Relaxed structures: AgIn2

One point defect at a time was put into AgIn2: In-on-Ag antisite; In vacancy; N interstitial. The perfect cell has 24 atoms. Its lattice was held, and the atoms relaxed.

AgIn2 (Fm-3m), relaxed in r2SCAN+SOC (our DFT code):
{"group": "Fm-3m", "cell": {"a": 6.608}, "sites": [["Ag", "4a", 0, 0, 0], ["In", "8c", 0.25, 0.25, 0.25]]}

AgIn2 (Fm-3m), relaxed in optB88-vdW (SIESTA):
{"group": "Fm-3m", "cell": {"a": 6.74}, "sites": [["Ag", "4a", 0, 0, 0], ["In", "8c", 0.25, 0.25, 0.25]]}

A neutral In-on-Ag antisite in AgIn2 (Fm-3m), 24-atom cell, relaxed in r2SCAN (our DFT code):
{"group": "Fm-3m", "cell": {"a": 13.23}, "sites": [["Ag", "4b", 0, 0, 0.5], ["Ag", "24d", 0, 0.25, 0.25], ["In", "4a", 0, 0, 0], ["In", "32f", 0.124, 0.124, 0.376], ["In", "32f", 0.1301, 0.1301, 0.1301]]}

A neutral In-on-Ag antisite in AgIn2 (Fm-3m), 24-atom cell, relaxed in PBEsol (our DFT code):
{"group": "Fm-3m", "cell": {"a": 13.133}, "sites": [["Ag", "4b", 0, 0, 0.5], ["Ag", "24d", 0, 0.25, 0.25], ["In", "4a", 0, 0, 0], ["In", "32f", 0.124, 0.124, 0.376], ["In", "32f", 0.1301, 0.1301, 0.1301]]}

A neutral In-on-Ag antisite in AgIn2 (Fm-3m), 24-atom cell, relaxed in r2SCAN+SOC (our DFT code):
{"group": "Fm-3m", "cell": {"a": 13.216}, "sites": [["Ag", "4b", 0, 0, 0.5], ["Ag", "24d", 0, 0.25, 0.25], ["In", "4a", 0, 0, 0], ["In", "32f", 0.124, 0.124, 0.376], ["In", "32f", 0.1301, 0.1301, 0.1301]]}

A neutral In-on-Ag antisite in AgIn2 (Fm-3m), 24-atom cell, relaxed in optB88-vdW (SIESTA):
{"group": "Fm-3m", "cell": {"a": 13.48}, "sites": [["Ag", "4b", 0, 0, 0.5], ["Ag", "24d", 0, 0.25, 0.25], ["In", "4a", 0, 0, 0], ["In", "32f", 0.124, 0.124, 0.376], ["In", "32f", 0.1302, 0.1302, 0.1302]]}

A neutral In vacancy in AgIn2 (Fm-3m), 24-atom cell, relaxed in r2SCAN (our DFT code):
{"group": "F-43m", "cell": {"a": 13.23}, "sites": [["Ag", "16e", 0.1242, 0.1242, 0.6242], ["Ag", "16e", 0.1244, 0.1244, 0.1244], ["In", "4b", 0, 0, 0.5], ["In", "4c", 0.25, 0.25, 0.25], ["In", "4d", 0.25, 0.25, 0.75], ["In", "24f", 0, 0, 0.2474], ["In", "24g", 0.0009, 0.25, 0.75]]}

A neutral In vacancy in AgIn2 (Fm-3m), 24-atom cell, relaxed in PBEsol (our DFT code):
{"group": "F-43m", "cell": {"a": 13.133}, "sites": [["Ag", "16e", 0.1243, 0.1243, 0.6243], ["Ag", "16e", 0.1244, 0.1244, 0.1244], ["In", "4b", 0, 0, 0.5], ["In", "4c", 0.25, 0.25, 0.25], ["In", "4d", 0.25, 0.25, 0.75], ["In", "24f", 0, 0, 0.247], ["In", "24g", 0.0007, 0.25, 0.75]]}

A neutral In vacancy in AgIn2 (Fm-3m), 24-atom cell, relaxed in r2SCAN+SOC (our DFT code):
{"group": "F-43m", "cell": {"a": 13.216}, "sites": [["Ag", "16e", 0.1243, 0.1243, 0.6243], ["Ag", "16e", 0.1243, 0.1243, 0.1243], ["In", "4b", 0, 0, 0.5], ["In", "4c", 0.25, 0.25, 0.25], ["In", "4d", 0.25, 0.25, 0.75], ["In", "24f", 0, 0, 0.2474], ["In", "24g", 0.0009, 0.25, 0.75]]}

A neutral In vacancy in AgIn2 (Fm-3m), 24-atom cell, relaxed in optB88-vdW (SIESTA):
{"group": "F-43m", "cell": {"a": 13.48}, "sites": [["Ag", "16e", 0.1236, 0.1236, 0.6236], ["Ag", "16e", 0.1241, 0.1241, 0.1241], ["In", "4b", 0, 0, 0.5], ["In", "4c", 0.25, 0.25, 0.25], ["In", "4d", 0.25, 0.25, 0.75], ["In", "24f", 0, 0, 0.2456], ["In", "24g", 0.0009, 0.25, 0.75]]}

A neutral N interstitial in AgIn2 (Fm-3m), 24-atom cell, relaxed in r2SCAN (our DFT code):
{"group": "I4mm", "cell": {"a": 9.355, "c": 13.23}, "sites": [["Ag", "2a", 0, 0, 0.0442], ["Ag", "2a", 0, 0, 0.5028], ["Ag", "4b", 0, 0.5, 0.0001], ["Ag", "8c", 0.2484, 0.2484, 0.7537], ["In", "8d", 0, 0.246, 0.8765], ["In", "8d", 0, 0.2485, 0.6258], ["In", "8d", 0, 0.2488, 0.3781], ["In", "8d", 0, 0.2642, 0.1353], ["N", "2a", 0, 0, 0.8753]]}

A neutral N interstitial in AgIn2 (Fm-3m), 24-atom cell, relaxed in PBEsol (our DFT code):
{"group": "I4mm", "cell": {"a": 9.286, "c": 13.133}, "sites": [["Ag", "2a", 0, 0, 0.037], ["Ag", "2a", 0, 0, 0.5049], ["Ag", "4b", 0, 0.5, 0.0011], ["Ag", "8c", 0.2497, 0.2497, 0.7542], ["In", "8d", 0, 0.2482, 0.8767], ["In", "8d", 0, 0.2482, 0.3792], ["In", "8d", 0, 0.2491, 0.6274], ["In", "8d", 0, 0.2615, 0.1343], ["N", "2a", 0, 0, 0.8686]]}

A neutral N interstitial in AgIn2 (Fm-3m), 24-atom cell, relaxed in r2SCAN+SOC (our DFT code):
{"group": "I4mm", "cell": {"a": 9.345, "c": 13.216}, "sites": [["Ag", "2a", 0, 0, 0.0439], ["Ag", "2a", 0, 0, 0.5031], ["Ag", "4b", 0, 0.5, 0.0001], ["Ag", "8c", 0.2486, 0.2486, 0.7538], ["In", "8d", 0, 0.2462, 0.8764], ["In", "8d", 0, 0.2486, 0.3782], ["In", "8d", 0, 0.2487, 0.6259], ["In", "8d", 0, 0.2641, 0.1352], ["N", "2a", 0, 0, 0.8749]]}

A neutral N interstitial in AgIn2 (Fm-3m), 24-atom cell, relaxed in optB88-vdW (SIESTA):
{"group": "I4mm", "cell": {"a": 9.532, "c": 13.48}, "sites": [["Ag", "2a", 0, 0, 0.0409], ["Ag", "2a", 0, 0, 0.5037], ["Ag", "4b", 0, 0.5, 0.001], ["Ag", "8c", 0.249, 0.249, 0.7538], ["In", "8d", 0, 0.2478, 0.8763], ["In", "8d", 0, 0.2484, 0.6265], ["In", "8d", 0, 0.2487, 0.3785], ["In", "8d", 0, 0.2631, 0.1348], ["N", "2a", 0, 0, 0.8734]]}
